Relaxed structures: La3CSb

In La3CSb, one Sb atom in 6 was replaced by Pb or Bi. All runs used one cell of 30 atoms, in which the atoms and the lattice relaxed.

La3CSb (P63/mmc), relaxed in PBEsol:
{"group": "P6_3/mmc", "cell": {"a": 6.979, "c": 6.128}, "sites": [["C", "2a", 0, 0, 0], ["La", "6h", 0.1663, 0.3326, 0.25], ["Sb", "2d", "1/3", "2/3", 0.75]]}

La3CSb (P63/mmc), relaxed in r2SCAN+rVV10:
{"group": "P6_3/mmc", "cell": {"a": 7.052, "c": 6.204}, "sites": [["C", "2a", 0, 0, 0], ["La", "6h", 0.1655, 0.331, 0.25], ["Sb", "2d", "1/3", "2/3", 0.75]]}

La3CSb (P63/mmc), relaxed in HSE06:
{"group": "P6_3/mmc", "cell": {"a": 7.098, "c": 6.224}, "sites": [["C", "2a", 0, 0, 0], ["La", "6h", 0.1636, 0.3272, 0.25], ["Sb", "2d", "1/3", "2/3", 0.75]]}

Pb substituting for Sb in La3CSb (P63/mmc), 1 in 6, relaxed in r2SCAN:
{"group": "R32", "cell": {"a": 12.317, "c": 18.79}, "sites": [["C", "18f", 0, 0.6661, 0.4167], ["La", "9d", 0, 0.8307, 0], ["La", "9e", 0, 0.5022, 0.5], ["La", "18f", 0.0002, 0.5028, 0.8329], ["La", "18f", 0.0009, 0.8314, 0.3328], ["Pb", "3b", 0, 0, 0.5], ["Sb", "6c", 0, 0, 0.1666], ["Sb", "9d", 0, 0.3328, 0]]}

Pb substituting for Sb in La3CSb (P63/mmc), 1 in 6, relaxed in PBEsol:
{"group": "R32", "cell": {"a": 12.109, "c": 18.436}, "sites": [["C", "18f", 0.0001, 0.6663, 0.5833], ["La", "9d", 0, 0.8327, 0], ["La", "9e", 0, 0.5001, 0.5], ["La", "18f", 0.0006, 0.8331, 0.3326], ["La", "18f", 0.0009, 0.5013, 0.833], ["Pb", "3b", 0, 0, 0.5], ["Sb", "6c", 0, 0, 0.1666], ["Sb", "9d", 0, 0.333, 0]]}

Pb substituting for Sb in La3CSb (P63/mmc), 1 in 6, relaxed in r2SCAN+rVV10:
{"group": "R32", "cell": {"a": 12.236, "c": 18.654}, "sites": [["C", "18f", 0.0002, 0.6663, 0.5834], ["La", "9d", 0, 0.8319, 0], ["La", "9e", 0, 0.5009, 0.5], ["La", "18f", 0.0004, 0.5018, 0.833], ["La", "18f", 0.0005, 0.8324, 0.3327], ["Pb", "3b", 0, 0, 0.5], ["Sb", "6c", 0, 0, 0.1669], ["Sb", "9d", 0, 0.333, 0]]}

Pb substituting for Sb in La3CSb (P63/mmc), 1 in 6, relaxed in HSE06:
{"group": "R32", "cell": {"a": 12.324, "c": 18.729}, "sites": [["C", "18f", 0.0002, 0.666, 0.4167], ["La", "9d", 0, 0.8299, 0], ["La", "9e", 0, 0.5029, 0.5], ["La", "18f", 0.0007, 0.5039, 0.8329], ["La", "18f", 0.001, 0.8305, 0.3329], ["Pb", "3b", 0, 0, 0.5], ["Sb", "6c", 0, 0, 0.1666], ["Sb", "9d", 0, 0.3327, 0]]}

Bi substituting for Sb in La3CSb (P63/mmc), 1 in 6, relaxed in r2SCAN:
{"group": "R32", "cell": {"a": 12.315, "c": 18.776}, "sites": [["Bi", "3b", 0, 0, 0.5], ["C", "18f", 0.0001, 0.6661, 0.5833], ["La", "9d", 0, 0.8312, 0], ["La", "9e", 0, 0.5016, 0.5], ["La", "18f", 0.0005, 0.8306, 0.6669], ["La", "18f", 0.0028, 0.5044, 0.8333], ["Sb", "6c", 0, 0, 0.1667], ["Sb", "9d", 0, 0.3334, 0]]}

Bi substituting for Sb in La3CSb (P63/mmc), 1 in 6, relaxed in PBEsol:
{"group": "R32", "cell": {"a": 12.111, "c": 18.413}, "sites": [["Bi", "3a", 0, 0, 0], ["C", "18f", 0.0001, 0.6663, 0.0833], ["La", "9d", 0, 0.4998, 0], ["La", "9e", 0, 0.8331, 0.5], ["La", "18f", 0.0005, 0.8325, 0.1669], ["La", "18f", 0.0028, 0.5023, 0.3334], ["Sb", "6c", 0, 0, 0.3333], ["Sb", "9e", 0, 0.3334, 0.5]]}

Bi substituting for Sb in La3CSb (P63/mmc), 1 in 6, relaxed in r2SCAN+rVV10:
{"group": "R32", "cell": {"a": 12.236, "c": 18.64}, "sites": [["Bi", "3b", 0, 0, 0.5], ["C", "18f", 0.0002, 0.6664, 0.5833], ["La", "9d", 0, 0.8324, 0], ["La", "9e", 0, 0.5005, 0.5], ["La", "18f", 0.0006, 0.8318, 0.6669], ["La", "18f", 0.0029, 0.5032, 0.8334], ["Sb", "6c", 0, 0, 0.1668], ["Sb", "9d", 0, 0.3335, 0]]}

Bi substituting for Sb in La3CSb (P63/mmc), 1 in 6, relaxed in HSE06:
{"group": "R32", "cell": {"a": 12.318, "c": 18.705}, "sites": [["Bi", "3b", 0, 0, 0.5], ["C", "18f", 0, 0.666, 0.4167], ["La", "9d", 0, 0.8305, 0], ["La", "9e", 0, 0.5024, 0.5], ["La", "18f", 0.0005, 0.8298, 0.6668], ["La", "18f", 0.003, 0.5052, 0.8334], ["Sb", "6c", 0, 0, 0.1666], ["Sb", "9d", 0, 0.3334, 0]]}
